Crystal record: Nb4Mo3N7 (Cm)

Nb4Mo3N7 was modelled from Nb4W3N7 (Cm; itself made from NbN by substitution) by replacing W by Mo.

How was it computed?
Quantum ESPRESSO relaxed the cell in LDA, with GBRV 1.5 ultrasoft LDA pseudopotentials, cutoffs of 50 Ry for the orbitals and 400 Ry for the density, and Gaussian smearing of 0.1 eV. A copy was also relaxed with the machine-learned potential PET-OMat-S.

Computing times, on virtual CPUs of a shared server
Method | k-points | One run
LDA (Quantum ESPRESSO) | 11×11×2 | 2.9 min on 16 CPUs
r2SCAN+rVV10 (VASP) | 11×11×2 | not given
PET-OMat-S | n/a | under 1 s on 1 CPU
One run is the wall time to compute the 14-atom cell from scratch, at fixed geometry with those k-points, plus any analysis of its bands, orbitals and charges, which differs between methods.

The density of states is a broadened average over interpolated bands, and can be 20% or more from the value at the Fermi level itself. The k-mesh alone can make changes of about 3% in the density of states, so its trend here is hardly resolved.

Where are the atoms?
data_Nb4Mo3N7
_symmetry_space_group_name_H-M 'Cm'
_symmetry_Int_Tables_number 8
_cell_length_a 7.536
_cell_length_b 2.882
_cell_length_c 13.081
_cell_angle_alpha 90
_cell_angle_beta 91.27
_cell_angle_gamma 90
loop_
_atom_site_label
_atom_site_fract_x
_atom_site_fract_y
_atom_site_fract_z
N1 0.1379 0 0.9059
N2 0.8568 0 0.765
N3 0.5724 0 0.6196
N4 0.2872 0 0.4744
N5 0.0002 0 0.3312
N6 0.7159 0 0.19
N7 0.4298 0 0.0475
Nb1 0.1412 0 0.7411
Nb2 0.8578 0 0.5955
Nb3 0.5733 0 0.4499
Nb4 0.0007 0 0.1652
Mo1 0.7142 0 0.0231
Mo2 0.4267 0 0.8836
Mo3 0.2858 0 0.308

What does the calculation predict?
Method | Formation energy (eV/atom) | Volume per atom (Å³) | Bulk modulus (GPa) | Density of states within 0.4 eV of E_F (states/eV per atom)
LDA | −1.229 | 10.15 | n/a | 0.34
PET-OMat-S | −0.829 | 10.69 | 330 | n/a

It has no band gap in LDA, and the states at the Fermi level are mainly Mo d and Nb d.

What is known of its stability?
At 0 K, PET-OMat-S finds no imaginary vibration in a supercell of 56 atoms.